Relaxed structures: MnAu5Cu

One point defect at a time was put into MnAu5Cu: Cu vacancy; Mn interstitial; C interstitial. The perfect cell has 28 atoms. Its lattice was held, and the atoms relaxed.

MnAu5Cu (P4/mmm), spin-polarized, relaxed in r2SCAN:
{"group": "P4/mmm", "cell": {"a": 4.127, "c": 7.045}, "sites": [["Au", "1c", 0.5, 0.5, 0], ["Au", "4i", 0, 0.5, 0.281], ["Cu", "1d", 0.5, 0.5, 0.5], ["Mn", "1a", 0, 0, 0]]}

A neutral Cu vacancy in MnAu5Cu (P4/mmm), 28-atom cell, spin-polarized, relaxed in r2SCAN:
{"group": "I4/mmm", "cell": {"a": 8.253, "c": 14.091}, "sites": [["Au", "4d", 0, 0.5, 0.25], ["Au", "4e", 0, 0, 0.2514], ["Au", "16n", 0, 0.2427, 0.3955], ["Au", "16n", 0, 0.2511, 0.1098], ["Cu", "2a", 0, 0, 0], ["Cu", "4c", 0, 0.5, 0], ["Mn", "8f", 0.25, 0.25, 0.25]]}

A neutral Cu vacancy in MnAu5Cu (P4/mmm), 28-atom cell, spin-polarized, relaxed in PBEsol:
{"group": "I4/mmm", "cell": {"a": 8.149, "c": 14.026}, "sites": [["Au", "4d", 0, 0.5, 0.25], ["Au", "4e", 0, 0, 0.2514], ["Au", "16n", 0, 0.2431, 0.395], ["Au", "16n", 0, 0.2511, 0.1107], ["Cu", "2a", 0, 0, 0], ["Cu", "4c", 0, 0.5, 0], ["Mn", "8f", 0.25, 0.25, 0.25]]}

A neutral Mn interstitial in MnAu5Cu (P4/mmm), 28-atom cell, spin-polarized, relaxed in r2SCAN:
{"group": "Fmm2", "cell": {"a": 11.672, "b": 14.091, "c": 11.672}, "sites": [["Au", "8b", 0.25, 0.25, 0.2584], ["Au", "8c", 0, 0.2479, 0.0083], ["Au", "16e", 0.1224, 0.1089, 0.3822], ["Au", "16e", 0.1252, 0.1095, 0.1369], ["Au", "16e", 0.1285, 0.1127, 0.629], ["Au", "16e", 0.1323, 0.1127, 0.8862], ["Cu", "4a", 0, 0, 0.5115], ["Cu", "4a", 0, 0, 0.7598], ["Cu", "8d", 0.2476, 0, 0.7581], ["Mn", "4a", 0, 0, 0.0059], ["Mn", "8b", 0.25, 0.25, 0.0091], ["Mn", "8c", 0, 0.2484, 0.7588]]}

A neutral Mn interstitial in MnAu5Cu (P4/mmm), 28-atom cell, spin-polarized, relaxed in PBEsol:
{"group": "Fmm2", "cell": {"a": 11.524, "b": 14.026, "c": 11.524}, "sites": [["Au", "8b", 0.25, 0.25, 0.2582], ["Au", "8c", 0, 0.2485, 0.0087], ["Au", "16e", 0.1227, 0.1097, 0.382], ["Au", "16e", 0.1248, 0.1092, 0.1362], ["Au", "16e", 0.1286, 0.1135, 0.6293], ["Au", "16e", 0.1315, 0.1138, 0.8867], ["Cu", "4a", 0, 0, 0.5114], ["Cu", "4a", 0, 0, 0.7604], ["Cu", "8d", 0.247, 0, 0.7586], ["Mn", "4a", 0, 0, 0.0049], ["Mn", "8b", 0.25, 0.25, 0.0094], ["Mn", "8c", 0, 0.2491, 0.7584]]}

A neutral C interstitial in MnAu5Cu (P4/mmm), 28-atom cell, spin-polarized, relaxed in r2SCAN:
{"group": "Immm", "cell": {"a": 8.253, "b": 8.253, "c": 14.091}, "sites": [["Au", "4e", 0.2328, 0, 0], ["Au", "4f", 0.2455, 0.5, 0], ["Au", "4i", 0, 0, 0.1445], ["Au", "4i", 0, 0, 0.3662], ["Au", "4j", 0, 0.5, 0.1421], ["Au", "4j", 0, 0.5, 0.343], ["Au", "16o", 0.249, 0.2484, 0.1409], ["C", "2b", 0, 0.5, 0.5], ["Cu", "8m", 0.2427, 0, 0.2542], ["Mn", "4g", 0, 0.2516, 0], ["Mn", "4h", 0, 0.2571, 0.5]]}

A neutral C interstitial in MnAu5Cu (P4/mmm), 28-atom cell, spin-polarized, relaxed in PBEsol:
{"group": "Immm", "cell": {"a": 8.149, "b": 8.149, "c": 14.026}, "sites": [["Au", "4e", 0.2322, 0, 0], ["Au", "4f", 0.2449, 0.5, 0], ["Au", "4i", 0, 0, 0.144], ["Au", "4i", 0, 0, 0.3684], ["Au", "4j", 0, 0.5, 0.1416], ["Au", "4j", 0, 0.5, 0.3433], ["Au", "16o", 0.2497, 0.2482, 0.1398], ["C", "2b", 0, 0.5, 0.5], ["Cu", "8m", 0.2417, 0, 0.2545], ["Mn", "4g", 0, 0.2521, 0], ["Mn", "4h", 0, 0.263, 0.5]]}
